Relaxed structures: CrMnTe2

Films of CrMnTe2 with (110) faces were cut to different thicknesses. Each has the bulk's composition, and bare surfaces. Indices refer to the conventional cell of the ordered crystal (P4/mmm). On the cubic axes of the simpler crystal in which Cr and Mn aren't told apart, (110) is of the type {100}. The in-plane lattice was held at the bulk's, and all atoms relaxed.

The (110) surface of CrMnTe2 (P4/mmm), 5.7 Å film, spin-polarized, relaxed in PBE (GPAW):
8
Lattice="5.7266 0 0 0 5.722 0 0 0 15.8745" pbc="T T F"
Te 0 0 6.295
Te 2.863 2.861 6.327
Cr 2.863 0 6.788
Mn 0 2.861 6.827
Mn 0 0 9.047
Cr 2.863 2.861 9.087
Te 2.863 0 9.547
Te 0 2.861 9.579

The (110) surface of CrMnTe2 (P4/mmm), 8.6 Å film, spin-polarized, relaxed in PBE (GPAW):
12
Lattice="5.7266 0 0 0 5.722 0 0 0 18.749" pbc="T T F"
Te 0 0 6.357
Te 2.863 2.861 6.535
Cr 2.863 0 6.596
Mn 0 2.861 6.619
Mn 0 0 9.374
Te 2.863 0 9.374
Te 0 2.861 9.374
Cr 2.863 2.861 9.374
Mn 0 2.861 12.13
Cr 2.863 0 12.153
Te 2.863 2.861 12.214
Te 0 0 12.392

The (110) surface of CrMnTe2 (P4/mmm), 11.5 Å film, spin-polarized, relaxed in PBE (GPAW):
16
Lattice="5.7266 0 0 0 5.722 0 0 0 21.6234" pbc="T T F"
Te 0 0 6.34
Te 2.863 2.861 6.418
Cr 2.863 0 6.679
Mn 0 2.861 6.718
Mn 0 0 9.154
Cr 2.863 2.861 9.25
Te 2.863 0 9.506
Te 0 2.861 9.467
Te 2.863 2.861 12.117
Te 0 0 12.157
Cr 2.863 0 12.374
Mn 0 2.861 12.469
Mn 0 0 14.906
Cr 2.863 2.861 14.944
Te 2.863 0 15.205
Te 0 2.861 15.283
